Relaxed structures: CaFeO2Cl

One point defect at a time was put into CaFeO2Cl: Fe vacancy; Ca-on-Fe antisite. The perfect cell has 30 atoms. Its lattice was held, and the atoms relaxed.

A neutral Fe vacancy in CaFeO2Cl (C2/m), 30-atom cell, spin-polarized, not the ground state, relaxed in r2SCAN:
29
Lattice="5.0297 -5.7328 -0.0079 -5.0297 -5.7328 0.0079 2.0633 0 -8.4958" pbc="T T T"
Fe 3.493 -9.656 -8.441
Fe 3.339 -5.735 -8.42
Fe 3.493 -1.815 -8.441
O -1.405 -5.735 -8.118
O 3.86 -7.608 -8.013
O 3.86 -3.863 -8.013
O 1.978 -9.539 -7.181
O 2.158 -5.735 -7.158
O 1.978 -1.932 -7.181
Ca 2.523 -7.639 -6.02
Ca -2.518 -5.735 -5.995
Ca 2.523 -3.832 -6.02
Cl -0.389 -7.611 -5.321
Cl 4.741 -5.735 -5.293
Cl -0.389 -3.86 -5.321
Cl 2.47 -7.664 -3.227
Cl 2.47 -3.807 -3.227
Cl -2.61 -5.735 -3.133
Ca 4.532 -5.735 -2.528
Ca -0.501 -7.55 -2.382
Ca -0.501 -3.921 -2.382
O 0.391 -5.735 -1.481
O 0.04 -9.569 -1.305
O 0.04 -1.902 -1.305
O -1.815 -7.857 -0.477
O -1.815 -3.614 -0.477
O 3.249 -5.735 -0.443
Fe -1.436 -9.588 -0.086
Fe -1.436 -1.883 -0.086

A neutral Fe vacancy in CaFeO2Cl (C2/m), 30-atom cell, spin-polarized, not the ground state, relaxed in PBEsol:
29
Lattice="4.8269 -5.6886 -0.0212 -4.8269 -5.6886 0.0212 2.0025 0 -8.5036" pbc="T T T"
Fe 3.188 -5.691 -8.429
Fe 3.42 -9.574 -8.349
Fe 3.42 -1.808 -8.348
O 3.672 -7.612 -8.069
O -1.285 -5.691 -8.088
O 3.672 -3.77 -8.069
O 1.927 -9.491 -7.186
O 2.022 -5.691 -7.157
O 1.926 -1.891 -7.186
Ca 2.418 -7.586 -6.035
Ca -2.39 -5.691 -5.997
Ca 2.418 -3.796 -6.035
Cl -0.351 -7.584 -5.297
Cl 4.523 -5.691 -5.302
Cl -0.351 -3.799 -5.297
Cl 2.361 -7.609 -3.243
Cl -2.467 -5.691 -3.172
Cl 2.361 -3.774 -3.243
Ca 4.379 -5.691 -2.527
Ca -0.46 -7.533 -2.392
Ca -0.46 -3.85 -2.392
O 0.375 -5.691 -1.462
O 0.062 -9.511 -1.314
O 0.062 -1.871 -1.314
O -1.712 -7.758 -0.471
O -1.712 -3.625 -0.471
O 3.097 -5.691 -0.443
Fe -1.378 -9.512 -0.154
Fe -1.378 -1.871 -0.154

A neutral Ca-on-Fe antisite in CaFeO2Cl (C2/m), 30-atom cell, spin-polarized, not the ground state, relaxed in r2SCAN:
30
Lattice="5.0297 -5.7328 -0.0079 -5.0297 -5.7328 0.0079 2.0633 0 -8.4958" pbc="T T T"
Fe 3.46 -5.733 -8.436
O -1.616 -5.733 -8.221
Ca 0.614 -5.733 -8.191
O 3.77 -7.682 -8.028
O 3.77 -3.784 -8.028
O 1.945 -9.48 -7.158
O 1.945 -1.985 -7.158
O 2.331 -5.733 -6.889
Ca -2.607 -5.733 -6.077
Ca 2.729 -7.664 -5.929
Ca 2.729 -3.802 -5.929
Cl -0.311 -7.514 -5.449
Cl -0.311 -3.951 -5.449
Cl 4.832 -5.733 -5.189
Cl 2.466 -7.642 -3.203
Cl -2.525 -5.733 -3.227
Cl 2.466 -3.824 -3.203
Ca -0.486 -7.564 -2.485
Ca -0.486 -3.901 -2.485
Ca 4.62 -5.733 -2.407
O 0.054 -9.475 -1.392
O 0.054 -1.991 -1.392
O 0.191 -5.733 -1.34
O -1.912 -7.716 -0.578
O -1.912 -3.75 -0.578
O 3.297 -5.733 -0.444
Fe -1.438 -9.529 -0.035
Fe 1.328 -9.536 -0.003
Fe -1.438 -1.936 -0.035
Fe 1.328 -1.929 -0.003

A neutral Ca-on-Fe antisite in CaFeO2Cl (C2/m), 30-atom cell, spin-polarized, not the ground state, relaxed in PBEsol:
30
Lattice="4.8269 -5.6886 -0.0212 -4.8269 -5.6886 0.0212 2.0025 0 -8.5036" pbc="T T T"
Fe 3.247 -9.458 -8.38
Fe 3.395 -5.689 -8.374
Fe 3.247 -1.92 -8.38
Ca 0.601 -5.689 -8.326
O -1.576 -5.689 -8.202
O 3.685 -7.619 -8.019
O 3.685 -3.758 -8.019
O 1.844 -9.378 -7.155
O 1.844 -2 -7.155
O 2.22 -5.689 -6.924
Ca -2.52 -5.689 -6.106
Ca 2.602 -7.612 -5.926
Ca 2.602 -3.765 -5.926
Cl -0.295 -7.451 -5.393
Cl -0.295 -3.926 -5.393
Cl 4.61 -5.689 -5.162
Cl 2.378 -7.586 -3.222
Cl -2.411 -5.689 -3.186
Cl 2.378 -3.792 -3.222
Ca -0.407 -7.514 -2.508
Ca -0.407 -3.864 -2.508
Ca 4.502 -5.689 -2.414
O 0.038 -9.397 -1.385
O 0.038 -1.981 -1.385
O 0.266 -5.689 -1.343
O -1.842 -7.72 -0.598
O -1.842 -3.657 -0.598
O 3.245 -5.689 -0.438
Fe -1.396 -9.464 -0.205
Fe -1.396 -1.913 -0.205
